AlSi5Mo2Ru4 (I4/mmm)

AlSi5Mo2Ru4 was modelled from Ti3MoRu2 (P4/mmm) by replacing 83.3% of the Ti by Si in an ordered pattern, then replacing Ti by Al.

Structure relaxed by r2SCAN in our DFT code. Relaxed separately: the hybrid HSE06 (our DFT code), PBEsol (our DFT code) and the machine-learned potential PET-OMAD-S.

Computing times, on virtual CPUs of a shared AMD EPYC server
Method | k-points | One run
r2SCAN (our DFT code) | 8×8×8 | 67 s on 1 CPU
r2SCAN (VASP) | 8×8×8 | not given
PBEsol (our DFT code) | 8×8×8 | 43 s on 1 CPU
r2SCAN+SOC (our DFT code) | 8×8×8 | 73 s on 2 CPUs
HSE06 (our DFT code) | 8×8×8 | 46 s on 12 CPUs
PET-OMAD-S | n/a | under 1 s on 1 CPU
One run is the wall time to compute the 12-atom cell from scratch, at fixed geometry with those k-points, plus any analysis of its bands, orbitals and charges, which differs between methods.

HSE06 tends to make a metal's bands too wide and its moments too large, so a GGA is often nearer to measurement. The density of states is a broadened average over interpolated bands, and can be 20% or more from the value at the Fermi level itself.

The crystal is tetragonal (I4/mmm). Its primitive cell in POSCAR format:
AlSi5Mo2Ru4
1.0
-2.9363 2.9363 0
-2.9363 -2.9363 0
2.9363 0 9.0037
Si Al Mo Ru
5 1 2 4
Direct
0 0 0
0.1616 0.1616 0.3232
0.6597 0.6597 0.3194
0.3403 0.3403 0.6806
0.8384 0.8384 0.6768
0.5 0.5 0
0.25 0.75 0.5
0.75 0.25 0.5
0.0836 0.5836 0.1672
0.5836 0.0836 0.1672
0.4164 0.9164 0.8328
0.9164 0.4164 0.8328

Property | r2SCAN | HSE06 | PBEsol | PET-OMAD-S
Formation energy (eV/atom) | −0.497 | −0.601 | −0.558 | −0.583
Volume per atom (Å³) | 12.94 | 12.78 | 12.87 | 12.84
Bulk modulus (GPa) | n/a | n/a | 251 | 231
Density of states within 0.4 eV of E_F (states/eV per atom) | 0.50 | 0.42 | 0.53 | n/a
Shear modulus (GPa) | n/a | n/a | 102 | 90
Debye temperature from elasticity (K) | n/a | n/a | 502 | 472

It has no band gap in r2SCAN, and the states at the Fermi level are mainly Mo d and Ru d. It has none in HSE06 either.

At 0 K, PBEsol finds no imaginary vibration at the zone centre.